Relaxed structures: Ca3AsP2

One point defect at a time was put into Ca3AsP2: Ca vacancy (site 1 of 2); Ca-on-As antisite; N interstitial. The perfect cell has 36 atoms. Its lattice was held, and the atoms relaxed.

Ca3AsP2 (P-62m), relaxed in r2SCAN+rVV10:
{"group": "P-62m", "cell": {"a": 7.701, "c": 5.755}, "sites": [["As", "2e", 0, 0, 0.2134], ["Ca", "3f", 0, 0.3592, 0], ["Ca", "3g", 0, 0.6821, 0.5], ["P", "4h", "1/3", "2/3", 0.299]]}

A neutral Ca vacancy (site 1 of 2) in Ca3AsP2 (P-62m), 36-atom cell, relaxed in r2SCAN:
35
Lattice="-3.8617 6.6887 5.7811 -3.8617 -6.6887 5.7811 7.7235 0 5.7811" pbc="T T T"
As 0.01 -0.017 1.651
Ca -1.361 -2.416 2.827
Ca 2.773 -0.03 2.827
Ca -1.439 2.492 2.998
As -0.018 0.032 4.09
Ca -2.626 -4.6 5.781
Ca 1.212 -2.1 5.76
Ca -2.456 -0.013 5.781
Ca 5.296 -0.026 5.781
Ca 1.239 2.121 5.781
P 0.007 -4.441 6.926
P -3.871 -2.247 6.932
P 3.843 -2.227 6.926
P -3.905 2.182 6.906
P 3.882 2.229 6.932
P 0.063 4.473 6.906
As -0.008 0.014 7.437
Ca -1.43 2.476 8.564
Ca 2.462 -4.264 8.677
Ca -1.386 -2.41 8.674
Ca -4.946 -0.042 8.732
Ca 2.78 -0.005 8.674
Ca 2.509 4.262 8.732
As -0.01 0.018 9.879
P 0.02 -4.467 10.419
P 3.858 -2.251 10.419
P -3.86 2.251 10.4
P -0.019 4.469 10.4
P -3.811 -2.217 10.456
P 3.825 2.192 10.456
Ca 1.213 -2.101 11.568
Ca -2.436 0.028 11.559
Ca 1.194 2.123 11.559
As -0.007 0.013 13.266
As 0.028 -0.048 15.708

A neutral Ca vacancy (site 1 of 2) in Ca3AsP2 (P-62m), 36-atom cell, relaxed in PBEsol:
35
Lattice="-3.8339 6.6405 5.6706 -3.8339 -6.6405 5.6706 7.6677 0 5.6706" pbc="T T T"
As 0.023 -0.04 1.567
Ca -1.354 -2.396 2.775
Ca 2.752 -0.025 2.775
Ca -1.43 2.477 2.949
As -0.02 0.034 4.017
Ca 1.209 -2.094 5.648
Ca -2.59 -4.544 5.672
Ca -2.463 -0.015 5.665
Ca 5.23 -0.029 5.672
Ca 1.244 2.126 5.665
P 0.013 -4.406 6.818
P -3.845 -2.235 6.821
P 3.81 -2.214 6.818
P -3.887 2.164 6.8
P 3.858 2.212 6.821
P 0.069 4.449 6.8
As -0.014 0.024 7.264
Ca -1.423 2.465 8.387
Ca 2.453 -4.249 8.518
Ca -1.371 -2.383 8.509
Ca 2.749 -0.004 8.509
Ca -4.905 -0.038 8.562
Ca 2.485 4.229 8.562
As -0.011 0.019 9.712
P 0.024 -4.437 10.194
P -3.784 -2.191 10.233
P 3.83 -2.239 10.194
P -3.827 2.239 10.18
P 3.789 2.182 10.233
P -0.025 4.434 10.18
Ca 1.213 -2.101 11.346
Ca -2.425 0.03 11.342
Ca 1.186 2.116 11.342
As -0.001 0.001 13.011
As 0.045 -0.078 15.465

A neutral Ca vacancy (site 1 of 2) in Ca3AsP2 (P-62m), 36-atom cell, relaxed in r2SCAN+rVV10:
35
Lattice="-3.8507 6.6696 5.7548 -3.8507 -6.6696 5.7548 7.7014 0 5.7548" pbc="T T T"
As 0.014 -0.024 1.633
Ca -1.358 -2.408 2.816
Ca 2.764 -0.028 2.816
Ca -1.431 2.479 2.977
As -0.017 0.029 4.072
Ca 1.209 -2.093 5.735
Ca -2.617 -4.584 5.754
Ca -2.448 -0.011 5.753
Ca 5.278 -0.026 5.754
Ca 1.233 2.114 5.753
P 0.008 -4.428 6.901
P -3.86 -2.239 6.905
P 3.831 -2.221 6.901
P -3.888 2.185 6.878
P 3.869 2.223 6.905
P 0.051 4.46 6.878
As -0.008 0.014 7.401
Ca -1.424 2.467 8.53
Ca 2.458 -4.257 8.64
Ca -1.383 -2.403 8.635
Ca 2.773 -0.004 8.635
Ca -4.931 -0.039 8.691
Ca 2.499 4.251 8.691
As -0.01 0.017 9.84
P -3.848 2.244 10.348
P -0.02 4.454 10.348
P 0.018 -4.454 10.364
P -3.812 -2.21 10.403
P 3.849 -2.242 10.364
P 3.82 2.196 10.403
Ca 1.21 -2.097 11.514
Ca -2.43 0.026 11.508
Ca 1.193 2.118 11.508
As -0.005 0.009 13.204
As 0.032 -0.055 15.648

A neutral Ca-on-As antisite in Ca3AsP2 (P-62m), 36-atom cell, spin-polarized, relaxed in r2SCAN:
{"group": "R3m", "cell": {"a": 13.377, "c": 17.343}, "sites": [["As", "3a", 0, 0, 0.2343], ["As", "3a", 0, 0, 0.4299], ["As", "3a", 0, 0, 0.575], ["As", "3a", 0, 0, 0.7728], ["As", "3a", 0, 0, 0.9194], ["Ca", "3a", 0, 0, 0.0802], ["Ca", "9b", 0.0935, 0.5468, 0.6591], ["Ca", "9b", 0.1047, 0.2093, 0.6689], ["Ca", "9b", 0.1048, 0.2096, 0.3324], ["Ca", "9b", 0.2064, 0.4129, 0.8353], ["Ca", "9b", 0.2109, 0.4218, 0.5017], ["Ca", "9b", 0.2146, 0.4293, 0.1672], ["P", "18c", 0.0017, 0.3343, 0.4021], ["P", "18c", 0.006, 0.3367, 0.2637]]}

A neutral Ca-on-As antisite in Ca3AsP2 (P-62m), 36-atom cell, spin-polarized, relaxed in r2SCAN+rVV10:
{"group": "R3m", "cell": {"a": 13.339, "c": 17.264}, "sites": [["As", "3a", 0, 0, 0.2347], ["As", "3a", 0, 0, 0.4295], ["As", "3a", 0, 0, 0.5753], ["As", "3a", 0, 0, 0.7721], ["As", "3a", 0, 0, 0.9189], ["Ca", "3a", 0, 0, 0.08], ["Ca", "9b", 0.094, 0.547, 0.659], ["Ca", "9b", 0.1047, 0.2095, 0.6689], ["Ca", "9b", 0.1049, 0.2099, 0.3325], ["Ca", "9b", 0.2067, 0.4135, 0.8354], ["Ca", "9b", 0.211, 0.4221, 0.5017], ["Ca", "9b", 0.2147, 0.4294, 0.1671], ["P", "18c", 0.0016, 0.3343, 0.4024], ["P", "18c", 0.006, 0.3367, 0.2635]]}

A neutral N interstitial in Ca3AsP2 (P-62m), 36-atom cell, spin-polarized, relaxed in r2SCAN:
37
Lattice="-3.8617 6.6887 5.7811 -3.8617 -6.6887 5.7811 7.7235 0 5.7811" pbc="T T T"
As 0.079 0.028 1.638
Ca -1.47 -2.308 2.876
Ca 2.786 -0.006 2.861
Ca -1.394 2.396 2.88
As -0.017 0.02 4.09
Ca 1.087 -2.162 5.68
Ca -2.64 -4.564 5.765
Ca -2.474 -0.023 5.793
Ca 5.267 0.007 5.824
Ca 1.217 2.111 5.773
Ca -2.639 4.554 5.78
P 3.719 -2.46 6.816
P -0.002 -4.49 6.902
P -3.9 2.236 6.928
P 3.838 2.271 6.913
P -0.012 4.431 6.939
P -3.887 -2.256 6.989
As 0.034 -0.049 7.413
N 4.489 -1.25 7.563
Ca -1.412 2.352 8.627
Ca 2.468 4.269 8.641
Ca 2.414 -4.356 8.711
Ca -1.408 -2.444 8.661
Ca -4.972 -0.029 8.674
Ca 2.876 -0.019 8.674
As -0.023 -0.056 9.858
P -0.022 -4.475 10.391
P -3.875 -2.25 10.404
P -3.89 2.184 10.368
P 3.87 2.224 10.398
P -0.056 4.366 10.359
P 3.846 -2.24 10.472
Ca -2.464 -0.035 11.538
Ca 1.259 1.976 11.478
Ca 1.217 -2.133 11.555
As -0.02 -0.014 13.216
As -0.026 -0.032 15.675

A neutral N interstitial in Ca3AsP2 (P-62m), 36-atom cell, spin-polarized, relaxed in PBEsol:
37
Lattice="-3.8339 6.6405 5.6706 -3.8339 -6.6405 5.6706 7.6677 0 5.6706" pbc="T T T"
As 0.088 0.028 1.579
Ca -1.468 -2.312 2.797
Ca 2.767 -0.019 2.817
Ca -1.395 2.354 2.817
As -0.015 0.01 4.029
Ca 1.115 -2.157 5.581
Ca -2.607 -4.515 5.65
Ca -2.471 -0.025 5.672
Ca 5.207 0 5.711
Ca 1.211 2.111 5.654
Ca -2.611 4.504 5.663
P -0.002 -4.462 6.787
P 3.693 -2.434 6.756
P -3.863 2.21 6.811
P 3.801 2.264 6.793
P -0.015 4.396 6.82
P -3.863 -2.247 6.885
As 0.013 -0.041 7.246
N 4.498 -1.186 7.465
Ca 2.415 -4.318 8.534
Ca -1.393 -2.424 8.49
Ca -4.946 -0.029 8.503
Ca 2.83 -0.043 8.482
Ca -1.397 2.341 8.467
Ca 2.439 4.238 8.485
As -0.029 -0.051 9.691
P -3.859 2.164 10.15
P -0.024 -4.438 10.168
P -3.85 -2.239 10.175
P 3.84 2.2 10.176
P -0.051 4.34 10.152
P 3.82 -2.222 10.264
Ca 1.215 -2.126 11.329
Ca -2.463 -0.037 11.316
Ca 1.244 2.005 11.268
As -0.021 -0.022 12.94
As -0.022 -0.031 15.398

A neutral N interstitial in Ca3AsP2 (P-62m), 36-atom cell, spin-polarized, relaxed in r2SCAN+rVV10:
37
Lattice="-3.8507 6.6696 5.7548 -3.8507 -6.6696 5.7548 7.7014 0 5.7548" pbc="T T T"
As 0.078 0.026 1.626
Ca 2.778 -0.007 2.85
Ca -1.46 -2.309 2.864
Ca -1.393 2.385 2.865
As -0.018 0.018 4.074
Ca -2.631 -4.551 5.738
Ca 1.088 -2.155 5.655
Ca 1.212 2.104 5.746
Ca -2.468 -0.024 5.764
Ca 5.253 0.008 5.793
Ca -2.631 4.54 5.753
P 3.71 -2.448 6.795
P -0.001 -4.477 6.875
P -3.889 2.228 6.902
P 3.824 2.263 6.886
P -0.012 4.418 6.912
P -3.877 -2.252 6.961
As 0.032 -0.05 7.375
N 4.485 -1.237 7.536
Ca -1.404 -2.437 8.62
Ca -4.958 -0.03 8.633
Ca 2.861 -0.018 8.634
Ca -1.407 2.345 8.587
Ca 2.459 4.257 8.604
Ca 2.41 -4.341 8.672
As -0.024 -0.056 9.816
P -0.024 -4.462 10.338
P -3.878 2.178 10.315
P 3.858 2.217 10.345
P -0.054 4.356 10.311
P -3.865 -2.245 10.351
P 3.834 -2.235 10.418
Ca 1.253 1.974 11.427
Ca 1.212 -2.127 11.502
Ca -2.458 -0.035 11.486
As -0.021 -0.013 13.152
As -0.024 -0.032 15.606
